Relaxed structures: K3TaNb2O9

In K3TaNb2O9, one O atom in 18 (site 3 of 9) was replaced by N or S. All runs used one cell of 30 atoms, in which the atoms and the lattice relaxed.

K3TaNb2O9 (Pm), relaxed in HSE06:
{"group": "Pm", "cell": {"a": 4.028, "b": 3.96, "c": 12.095, "beta": 90.23}, "sites": [["K", "1b", 0.5114, 0.5, 0.4955], ["K", "1b", 0.5132, 0.5, 0.829], ["K", "1b", 0.5148, 0.5, 0.1628], ["Nb", "1a", 0.9959, 0, 0.6669], ["Nb", "1a", 0.9968, 0, 0.3338], ["O", "1a", 0.0269, 0, 0.8215], ["O", "1a", 0.0273, 0, 0.155], ["O", "1a", 0.0284, 0, 0.4882], ["O", "1a", 0.5301, 0, 0.9903], ["O", "1a", 0.5371, 0, 0.6574], ["O", "1a", 0.5375, 0, 0.3244], ["O", "1b", 0.0289, 0.5, 0.9885], ["O", "1b", 0.0334, 0.5, 0.656], ["O", "1b", 0.0341, 0.5, 0.323], ["Ta", "1a", 0.0081, 0, 0.9998]]}

N substituting for O (site 3 of 9) in K3TaNb2O9 (Pm), 1 in 18, spin-polarized, relaxed in HSE06:
30
Lattice="-3.998 3.9921 0 3.998 3.9921 0 0.0425 3.9921 -12.2228" pbc="T T T"
Ta 0.089 4.037 -12.193
Ta 0.089 7.939 -12.193
O 0.14 4.06 -10.329
O 0.14 7.917 -10.329
K -1.918 5.988 -10.173
K 2.123 5.988 -10.178
O -1.835 7.982 -8.267
O 2.163 7.986 -8.267
O 0.152 9.98 -8.282
O 0.156 5.988 -8.242
Nb 0.034 3.997 -8.118
Nb 0.034 7.979 -8.118
O 0.127 3.989 -6.272
O 0.127 7.988 -6.272
K -1.922 5.988 -6.154
K 2.073 5.988 -6.152
O 0.136 1.996 -4.228
O -1.853 3.991 -4.207
O 2.145 3.993 -4.208
O 0.135 5.988 -4.192
Nb 0.016 3.986 -4.055
Nb 0.016 7.99 -4.055
O 0.104 3.95 -2.212
O 0.104 8.027 -2.212
K -1.922 5.988 -2.133
K 2.057 5.988 -2.133
O 0.142 1.996 -0.193
N 0.114 5.988 -0.155
O -1.885 3.986 -0.119
O 2.113 3.998 -0.119

N substituting for O (site 3 of 9) in K3TaNb2O9 (Pm), 1 in 18, spin-polarized, relaxed in PBEsol:
30
Lattice="-4.0168 3.9956 -0.0036 4.0168 3.9956 0.0036 0.032 3.9956 -12.0162" pbc="T T T"
O 0.139 4.005 -10.118
K -1.913 5.993 -10.053
K 2.095 5.993 -10.055
O 0.139 7.982 -10.118
O 0.142 5.993 -8.118
O -1.86 7.992 -8.113
O 2.157 7.99 -8.109
O 0.144 9.989 -8.124
Nb 0.021 3.995 -8.032
Nb 0.021 7.992 -8.032
O 0.134 3.993 -6.125
K -1.945 5.993 -6.072
K 2.073 5.993 -6.069
O 0.134 7.993 -6.125
O 0.13 1.998 -4.118
O -1.871 3.997 -4.122
O 2.146 3.995 -4.119
O 0.133 5.993 -4.124
Nb 0.009 3.997 -4.033
Nb 0.009 7.99 -4.033
O 0.116 3.995 -2.127
K -1.951 5.993 -2.087
K 2.088 5.993 -2.087
O 0.116 7.992 -2.127
O 0.142 1.998 -0.156
O -1.897 3.99 -0.108
O 2.12 4.001 -0.104
N 0.123 5.993 -0.129
Ta -3.967 4.01 -0.028
Ta 0.05 3.981 -0.025

N substituting for O (site 3 of 9) in K3TaNb2O9 (Pm), 1 in 18, spin-polarized, relaxed in r2SCAN:
30
Lattice="-4.0232 4.0026 0.0044 4.0232 4.0026 -0.0044 0.0562 4.0026 -12.1154" pbc="T T T"
O 0.141 4.026 -10.224
O 0.141 7.981 -10.224
K -1.913 6.004 -10.121
K 2.114 6.004 -10.117
O 0.158 6.004 -8.184
O -1.847 8.005 -8.185
O 2.176 8.005 -8.189
O 0.154 10.006 -8.201
Nb 0.03 4.004 -8.075
Nb 0.03 8.004 -8.075
O 0.141 4.001 -6.192
O 0.141 8.007 -6.192
K -1.933 6.004 -6.11
K 2.09 6.004 -6.114
O 0.143 2.001 -4.168
O -1.856 4.003 -4.157
O 2.167 4.003 -4.161
O 0.148 6.004 -4.157
Nb 0.021 4.002 -4.042
Nb 0.021 8.006 -4.042
O 0.128 3.987 -2.159
O 0.128 8.02 -2.159
K -1.935 6.004 -2.096
K 2.095 6.004 -2.112
O 0.15 2.001 -0.172
O -1.892 4.001 -0.109
O 2.131 4.005 -0.113
N 0.138 6.004 -0.148
Ta -3.981 4.033 0.002
Ta 0.042 3.972 -0.002

S substituting for O (site 3 of 9) in K3TaNb2O9 (Pm), 1 in 18, relaxed in HSE06:
30
Lattice="-3.8799 3.8875 0.0046 3.8799 3.8875 -0.0046 0.0625 3.8875 -15.6813" pbc="T T T"
O 0.033 5.831 -15.416
O 2.056 7.688 -15.065
O -1.824 7.862 -15.061
Ta 0.105 3.983 -14.889
Ta 0.105 7.679 -14.889
O 0.118 3.846 -13.101
O 0.118 7.816 -13.101
K -1.834 5.831 -12.482
K 2.07 5.831 -12.501
O 0.119 5.831 -10.54
O -1.82 7.776 -10.526
O 2.06 7.774 -10.53
O 0.121 9.719 -10.513
Nb 0.121 3.89 -10.156
Nb 0.121 7.773 -10.156
O 0.123 3.901 -8.388
O 0.123 7.762 -8.388
K -1.817 5.831 -7.838
K 2.064 5.831 -7.844
O 0.126 1.944 -5.898
O -1.815 3.886 -5.871
O 2.065 3.889 -5.876
O 0.125 5.831 -5.834
Nb 0.126 3.88 -5.5
Nb 0.126 7.783 -5.5
O 0.127 3.842 -3.73
O 0.127 7.821 -3.73
K 2.061 5.831 -3.052
K -1.803 5.831 -3.012
S 0.168 5.831 -0.586

S substituting for O (site 3 of 9) in K3TaNb2O9 (Pm), 1 in 18, relaxed in PBEsol (doubtful: it relaxed to a cell whose proportions differ from the given one's by over 8%):
30
Lattice="-3.9144 3.9418 0.0177 3.9144 3.9418 -0.0177 0.1171 3.9418 -14.4904" pbc="T T T"
O -0.016 5.913 -14.241
O 2.101 7.711 -13.919
O -1.814 8.057 -13.901
Ta 0.098 4.042 -13.754
Ta 0.098 7.783 -13.754
O 0.142 3.913 -11.951
O 0.142 7.913 -11.951
K -1.844 5.913 -11.583
K 2.111 5.913 -11.605
O 2.103 7.888 -9.752
O 0.148 5.913 -9.748
O -1.811 7.88 -9.735
O 0.143 9.855 -9.714
Nb 0.147 3.945 -9.444
Nb 0.147 7.881 -9.444
O 0.156 3.959 -7.648
O 0.156 7.867 -7.648
K -1.799 5.913 -7.306
K 2.114 5.913 -7.326
O 0.164 1.971 -5.455
O -1.79 3.942 -5.432
O 2.124 3.941 -5.449
O 0.17 5.913 -5.383
Nb 0.169 3.934 -5.138
Nb 0.169 7.891 -5.138
O 0.176 3.888 -3.346
O 0.176 7.938 -3.346
K 2.134 5.913 -2.991
K -1.76 5.913 -2.893
S 0.297 5.913 -0.485

S substituting for O (site 3 of 9) in K3TaNb2O9 (Pm), 1 in 18, relaxed in r2SCAN (doubtful: it relaxed to a cell whose proportions differ from the given one's by over 8%):
30
Lattice="-3.9222 3.9495 0.0146 3.9222 3.9495 -0.0146 0.105 3.9495 -14.6411" pbc="T T T"
O 0.004 5.924 -14.379
O 2.102 7.75 -14.046
O -1.82 8.048 -14.032
Ta 0.1 4.051 -13.894
Ta 0.1 7.797 -13.894
O 0.139 3.92 -12.097
O 0.139 7.928 -12.097
K -1.847 5.924 -11.708
K 2.111 5.924 -11.725
O 0.141 5.924 -9.843
O -1.82 7.897 -9.833
O 2.102 7.901 -9.847
O 0.14 9.874 -9.812
Nb 0.142 3.952 -9.533
Nb 0.142 7.896 -9.533
O 0.149 3.964 -7.742
O 0.149 7.884 -7.742
K -1.81 5.924 -7.386
K 2.11 5.924 -7.403
O 0.153 1.975 -5.508
O 2.119 3.947 -5.501
O -1.804 3.952 -5.487
O 0.162 5.924 -5.438
Nb 0.159 3.942 -5.184
Nb 0.159 7.907 -5.184
O 0.165 3.897 -3.397
O 0.165 7.952 -3.397
K 2.125 5.924 -3.007
K -1.786 5.924 -2.921
S 0.261 5.924 -0.501
